Relaxed structures: AgIn2

The amount of Cd in AgIn2 was varied, by putting it in place of one In atom in cells of 24 and 6 atoms. In each cell the atoms and the lattice relaxed.

AgIn2 (I4/mcm), relaxed in LAK (VASP):
{"group": "I4/mcm", "cell": {"a": 7.106, "c": 5.943}, "sites": [["Ag", "4a", 0, 0, 0.25], ["In", "8h", 0.1539, 0.3461, 0.5]]}

AgIn2 (I4/mcm), relaxed in PBEsol (SIESTA):
{"group": "I4/mcm", "cell": {"a": 6.834, "c": 5.653}, "sites": [["Ag", "4a", 0, 0, 0.25], ["In", "8h", 0.1548, 0.3452, 0.5]]}

Cd substituting for In in AgIn2 (I4/mcm), 6.25% Cd, relaxed in r2SCAN (VASP):
{"group": "Imm2", "cell": {"a": 9.686, "b": 11.501, "c": 9.663}, "sites": [["Ag", "8e", 0.2488, 0.1248, 0.749], ["Ag", "8e", 0.2497, 0.1251, 0.2519], ["Cd", "2b", 0, 0.5, 0.3375], ["In", "2a", 0, 0, 0.3429], ["In", "2a", 0, 0, 0.6543], ["In", "2b", 0, 0.5, 0.6537], ["In", "4c", 0.1554, 0.5, 0.0009], ["In", "4c", 0.1566, 0, 0.9997], ["In", "4d", 0, 0.2499, 0.846], ["In", "4d", 0, 0.2508, 0.1578], ["In", "8e", 0.1556, 0.2539, 0.4998]]}

Cd substituting for In in AgIn2 (I4/mcm), 6.25% Cd, relaxed in PBE (VASP):
{"group": "Imm2", "cell": {"a": 9.805, "b": 11.663, "c": 9.8}, "sites": [["Ag", "8e", 0.2495, 0.1251, 0.251], ["Ag", "8e", 0.2497, 0.1247, 0.75], ["Cd", "2b", 0, 0.5, 0.3393], ["In", "2a", 0, 0, 0.3441], ["In", "2a", 0, 0, 0.6554], ["In", "2b", 0, 0.5, 0.6521], ["In", "4c", 0.1556, 0.5, 0.0005], ["In", "4c", 0.1564, 0, 0.9998], ["In", "4d", 0, 0.2502, 0.8452], ["In", "4d", 0, 0.2517, 0.1566], ["In", "8e", 0.1556, 0.2521, 0.5002]]}

Cd substituting for In in AgIn2 (I4/mcm), 6.25% Cd, relaxed in PBEsol (SIESTA):
{"group": "Imm2", "cell": {"a": 9.643, "b": 11.324, "c": 9.624}, "sites": [["Ag", "8e", 0.2498, 0.3754, 0.25], ["Ag", "8e", 0.2498, 0.3749, 0.7517], ["Cd", "2b", 0, 0.5, 0.3341], ["In", "2a", 0, 0, 0.3449], ["In", "2a", 0, 0, 0.6557], ["In", "2b", 0, 0.5, 0.6496], ["In", "4c", 0.1547, 0.5, 0.0008], ["In", "4c", 0.1565, 0, 0.0001], ["In", "4d", 0, 0.2497, 0.846], ["In", "4d", 0, 0.2508, 0.1571], ["In", "8e", 0.1551, 0.2528, 0.5002]]}

Cd substituting for In in AgIn2 (I4/mcm), 25% Cd, relaxed in r2SCAN (VASP):
6
Lattice="-3.3953 3.3953 2.7781 3.3953 -3.3953 2.7781 3.5214 3.5214 -2.7781" pbc="T T T"
In 2.4 1.121 0
In 1.124 4.526 0
Ag -0.012 0.012 1.389
In 2.39 -0.998 2.778
Cd 1.152 2.37 2.778
Ag -0.012 0.012 4.167

Cd substituting for In in AgIn2 (I4/mcm), 25% Cd, relaxed in PBE (VASP):
6
Lattice="-3.4365 3.4365 2.8146 3.4365 -3.4365 2.8146 3.5712 3.5712 -2.8146" pbc="T T T"
In 2.434 1.137 0
In 1.145 4.588 0
Ag -0.012 0.012 1.407
In 2.42 -1.01 2.815
Cd 1.168 2.403 2.815
Ag -0.012 0.012 4.222

Cd substituting for In in AgIn2 (I4/mcm), 25% Cd, relaxed in LAK (VASP):
6
Lattice="-3.4889 3.4889 2.8882 3.4889 -3.4889 2.8882 3.6763 3.6763 -2.8882" pbc="T T T"
In 2.478 1.198 0
In 1.188 4.681 0
Ag -0.011 0.011 1.444
In 2.484 -1.001 2.888
Cd 1.223 2.453 2.888
Ag -0.011 0.011 4.332

Cd substituting for In in AgIn2 (I4/mcm), 25% Cd, relaxed in PBEsol (SIESTA):
6
Lattice="-3.4 3.4 2.7534 3.4 -3.4 2.7534 3.4418 3.4418 -2.7534" pbc="T T T"
In 2.38 1.062 0
In 1.069 4.485 0
Ag -0.022 0.022 1.377
In 2.357 -1.027 2.753
Cd 1.121 2.321 2.753
Ag -0.022 0.022 4.13
